Trigonal La3Mn5TiO14 from first principles

The starting structure is that of La3Ga5ZrO14 (P321), with Ga replaced by Mn, and Zr replaced by Ti.

VASP relaxed the atoms and the lattice in PBE+U, with PBE PAW potentials (O, Ti_pv, Mn_pv, La), a 520 eV cutoff, Gaussian smearing of 0.05 eV, U = 3.9 eV on Mn d and 3×3×4 k-points along the computed cell's own vectors. r2SCAN was run once at that geometry, with no U, from the same starting spins. The spins are collinear and spin–orbit coupling is left out, so no moment has an orbital part. An atom's moment is the part within a sphere round it, so the atoms' moments needn't add up to the cell's. In a test, such moments on V to Ni lay typically 0.2 to 0.4 μB from measured ordered moments. In a test, a search of spin orders like the one below ended with antiparallel spins for three in four known antiferromagnets, and with parallel ones for seven in eight ferromagnets.

Computing times, on virtual CPUs of a shared server
Method | k-points | Work | Runs | Total CPU time
PBE+U (VASP) | 3×3×4 | 1 cell of 23 atoms, relaxed | 7 | 4.6 h
r2SCAN (VASP) | 3×3×4 | 1 cell of 23 atoms, fixed geometry | 1 | 59 min
A total includes any relaxation, mostly from another method's geometry, and further runs for band edges, spin states, other properties or references, whose cells and meshes can differ.

A machine-learned potential finds that the relaxed structure, once disturbed, distorts and gains about 58 meV per atom or more. In a metal, r2SCAN tends to overstate moments. The PBE+U formation energy is against the pure elements, each relaxed by the same method but with no U on Mn. It includes the fitted corrections of Wang et al. (2021) that the Materials Project uses: −0.687 eV for each O and −1.668 eV for each Mn. In a test on known compounds, such values lay typically 0.05 eV per atom from measured enthalpies, and over 0.18 in one case of ten. It doesn't show whether the crystal is stable against other compounds.

The crystal is trigonal (P321). Its 23-atom cell in fractional coordinates:
a, b, c = 8.278, 8.278, 5.365 Å; α, β, γ = 90°, 90°, 120°
O 0.1502 0.2162 0.2251
O 0.7838 0.934 0.2251
O 0.2162 0.1502 0.7749
O 0.066 0.8498 0.2251
O 0.934 0.7838 0.7749
O 0.8498 0.066 0.7749
O 0.3333 0.6667 0.1868
O 0.6667 0.3333 0.8132
O 0.4636 0.1513 0.2991
O 0.8487 0.3123 0.2991
O 0.1513 0.4636 0.7009
O 0.6877 0.5364 0.2991
O 0.3123 0.8487 0.7009
O 0.5364 0.6877 0.7009
Ti 0 0 0
Mn 0.3333 0.6667 0.5334
Mn 0.6667 0.3333 0.4666
Mn 0.2258 0 0.5
Mn 0 0.2258 0.5
Mn 0.7742 0.7742 0.5
La 0.5779 0 0
La 0 0.5779 0
La 0.4221 0.4221 0

Spin moments in μB, in the same order of atoms:
PBE+U: −0.03 −0.03 −0.03 −0.03 −0.03 −0.03 −0.02 −0.02 −0.08 −0.08 −0.08 −0.08 −0.08 −0.08 0.09 3.46 3.46 4.26 4.26 4.26 0.04 0.04 0.04
r2SCAN: 0.02 0.02 0.02 0.02 0.02 0.02 0.06 0.06 0.00 0.00 0.00 0.00 0.00 0.00 0.10 3.19 3.19 4.07 4.07 4.07 0.04 0.04 0.04

Property | Method and value
Net spin moment of the 23-atom cell | PBE+U gives 20.00 μB, r2SCAN gives 19.99 μB
Formation energy | PBE+U gives −2.705 eV/atom
Volume | PBE+U gives 13.84 Å³ per atom

In PBE+U the state given has parallel spins, and no gap or one of under 0.1 eV. Its spins started with sizes of 0.6 μB on Ti and 5 μB on Mn. The crystal was first relaxed from a start with parallel spins, and two other patterns of signs were then tried at that geometry. The first state is the one given. The nearest other had antiparallel spins that don't cancel, with a net moment of 2.00 μB for this cell, and lay 88 meV per atom of Mn above it. An order that wasn't tried may lie lower. The relaxation kept the symmetry of the atoms and their starting spins. Any distortions of under 0.02 Å were then averaged out.